Monoclinic NiAs2 from first principles

The starting structure is that of NiP2 (C2/c), with P replaced by As.

LDA: plane-wave DFT (GPAW), gave the structure
HSE06: hybrid DFT (VASP), at the LDA geometry
r2SCAN: meta-GGA DFT (VASP), at the LDA geometry

Computing times, on virtual CPUs of a shared server
Method | k-points | One run
LDA (GPAW) | 7×7×5 | 3.7 min on 2 CPUs
r2SCAN (VASP) | 7×7×5 | not given
HSE06 (VASP) | 4×4×3 | not given
One run is the wall time to compute the 6-atom cell from scratch, at fixed geometry with those k-points, plus any analysis of its bands, orbitals and charges, which differs between methods.

The properties listed below are for a state with no moment on Ni.

The crystal is monoclinic (C2/c). Its primitive cell in POSCAR format:
NiAs2
1.0
3.2691 -2.9357 -0.0006
3.2691 2.9357 -0.0006
-2.7635 0 5.1909
Ni As
2 4
Direct
0 0.5 0.5
0.5 0 0
0.6074 0.8174 0.3349
0.1826 0.3926 0.1651
0.8174 0.6074 0.8349
0.3926 0.1826 0.6651

Ni has 4 As at 2.26 Å.

Band gap (eV): LDA gives 0.29, HSE06 gives 1.22, r2SCAN gives 0.44
Formation energy (eV/atom): LDA gives −0.170
Volume per atom (Å³): LDA gives 16.60
Bulk modulus (GPa): LDA gives 99
Shear modulus (GPa): LDA gives 54
Debye temperature from elasticity (K): LDA gives 363
Highest TO phonon at Γ (cm⁻¹): LDA gives 335

Local-orbital PBE in the program CP2K disagrees on the volume per atom, giving 18.29 Å³. The machine-learned potential SevenNet-l3i5 has no result, as it relaxes the crystal to another structure.

A sample of this composition has been made, with a cell that fits Pnnm (Kjekshus et al., 1979).

At 0 K, LDA finds no imaginary vibration at the zone centre. In LDA another structure, of space group Pnnm, lies 147 meV/atom lower.